Relaxed structures: Ca5As3

In Ca5As3, one Ca atom in 20 (14-fold site) was replaced by Na, Sr or Ta. All runs used one cell of 32 atoms, in which the atoms and the lattice relaxed.

Ca5As3 (P63/mcm), relaxed in r2SCAN (VASP):
{"group": "P6_3/mcm", "cell": {"a": 8.507, "c": 6.789}, "sites": [["As", "6g", 0, 0.3893, 0.75], ["Ca", "4d", "1/3", "2/3", 0], ["Ca", "6g", 0, 0.2556, 0.25]]}

Ca5As3 (P63/mcm), relaxed in PBEsol (VASP):
{"group": "P6_3/mcm", "cell": {"a": 8.443, "c": 6.658}, "sites": [["As", "6g", 0, 0.3899, 0.75], ["Ca", "4d", "1/3", "2/3", 0], ["Ca", "6g", 0, 0.2552, 0.25]]}

Na substituting for Ca (14-fold site) in Ca5As3 (P63/mcm), 1 in 20, relaxed in r2SCAN (VASP):
{"group": "P312", "cell": {"a": 8.548, "c": 13.384}, "sites": [["As", "6l", 0.001, 0.3872, 0.375], ["As", "6l", 0.3833, 0.0069, 0.874], ["Ca", "1d", "1/3", "2/3", 0.5], ["Ca", "1e", "2/3", "1/3", 0], ["Ca", "1f", "2/3", "1/3", 0.5], ["Ca", "2h", "1/3", "2/3", 0.2453], ["Ca", "2i", "2/3", "1/3", 0.2496], ["Ca", "6l", 0.0049, 0.2707, 0.1164], ["Ca", "6l", 0.2592, 0.0003, 0.6241], ["Na", "1c", "1/3", "2/3", 0]]}

Na substituting for Ca (14-fold site) in Ca5As3 (P63/mcm), 1 in 20, relaxed in PBEsol (VASP):
{"group": "P312", "cell": {"a": 8.486, "c": 13.133}, "sites": [["As", "6l", 0.0011, 0.3877, 0.3751], ["As", "6l", 0.3843, 0.007, 0.8735], ["Ca", "1d", "1/3", "2/3", 0.5], ["Ca", "1e", "2/3", "1/3", 0], ["Ca", "1f", "2/3", "1/3", 0.5], ["Ca", "2h", "1/3", "2/3", 0.2454], ["Ca", "2i", "2/3", "1/3", 0.2497], ["Ca", "6l", 0.0047, 0.2694, 0.1185], ["Ca", "6l", 0.2589, 0.0003, 0.6256], ["Na", "1c", "1/3", "2/3", 0]]}

Sr substituting for Ca (14-fold site) in Ca5As3 (P63/mcm), 1 in 20, relaxed in r2SCAN (VASP):
{"group": "P312", "cell": {"a": 8.524, "c": 13.723}, "sites": [["As", "6l", 0.0005, 0.3893, 0.3763], ["As", "6l", 0.3909, 0.0035, 0.8698], ["Ca", "1d", "1/3", "2/3", 0.5], ["Ca", "1e", "2/3", "1/3", 0], ["Ca", "1f", "2/3", "1/3", 0.5], ["Ca", "2h", "1/3", "2/3", 0.2534], ["Ca", "2i", "2/3", "1/3", 0.2518], ["Ca", "6l", 0.2553, 0.0002, 0.1348], ["Ca", "6l", 0.2559, 0.0005, 0.6252], ["Sr", "1c", "1/3", "2/3", 0]]}

Sr substituting for Ca (14-fold site) in Ca5As3 (P63/mcm), 1 in 20, relaxed in PBEsol (VASP):
{"group": "P312", "cell": {"a": 8.461, "c": 13.434}, "sites": [["As", "6l", 0.0005, 0.3897, 0.3763], ["As", "6l", 0.3915, 0.0036, 0.8701], ["Ca", "1d", "1/3", "2/3", 0.5], ["Ca", "1e", "2/3", "1/3", 0], ["Ca", "1f", "2/3", "1/3", 0.5], ["Ca", "2h", "1/3", "2/3", 0.253], ["Ca", "2i", "2/3", "1/3", 0.2516], ["Ca", "6l", 0.2546, 0.0003, 0.1317], ["Ca", "6l", 0.2557, 0.0005, 0.6248], ["Sr", "1c", "1/3", "2/3", 0]]}

Ta substituting for Ca (14-fold site) in Ca5As3 (P63/mcm), 1 in 20, relaxed in r2SCAN (VASP):
{"group": "P312", "cell": {"a": 8.463, "c": 13.297}, "sites": [["As", "6l", 0.017, 0.3979, 0.8893], ["As", "6l", 0.3938, 0.0028, 0.3704], ["Ca", "1d", "1/3", "2/3", 0.5], ["Ca", "1e", "2/3", "1/3", 0], ["Ca", "1f", "2/3", "1/3", 0.5], ["Ca", "2h", "1/3", "2/3", 0.2412], ["Ca", "2i", "2/3", "1/3", 0.248], ["Ca", "6l", 0.0022, 0.253, 0.6262], ["Ca", "6l", 0.2588, 0.0024, 0.1194], ["Ta", "1c", "1/3", "2/3", 0]]}

Ta substituting for Ca (14-fold site) in Ca5As3 (P63/mcm), 1 in 20, relaxed in PBEsol (VASP):
{"group": "P312", "cell": {"a": 8.395, "c": 13.059}, "sites": [["As", "6l", 0.0185, 0.3999, 0.8897], ["As", "6l", 0.394, 0.0027, 0.3706], ["Ca", "1d", "1/3", "2/3", 0.5], ["Ca", "1e", "2/3", "1/3", 0], ["Ca", "1f", "2/3", "1/3", 0.5], ["Ca", "2h", "1/3", "2/3", 0.2425], ["Ca", "2i", "2/3", "1/3", 0.2468], ["Ca", "6l", 0.0021, 0.253, 0.6265], ["Ca", "6l", 0.2581, 0.0026, 0.1199], ["Ta", "1c", "1/3", "2/3", 0]]}
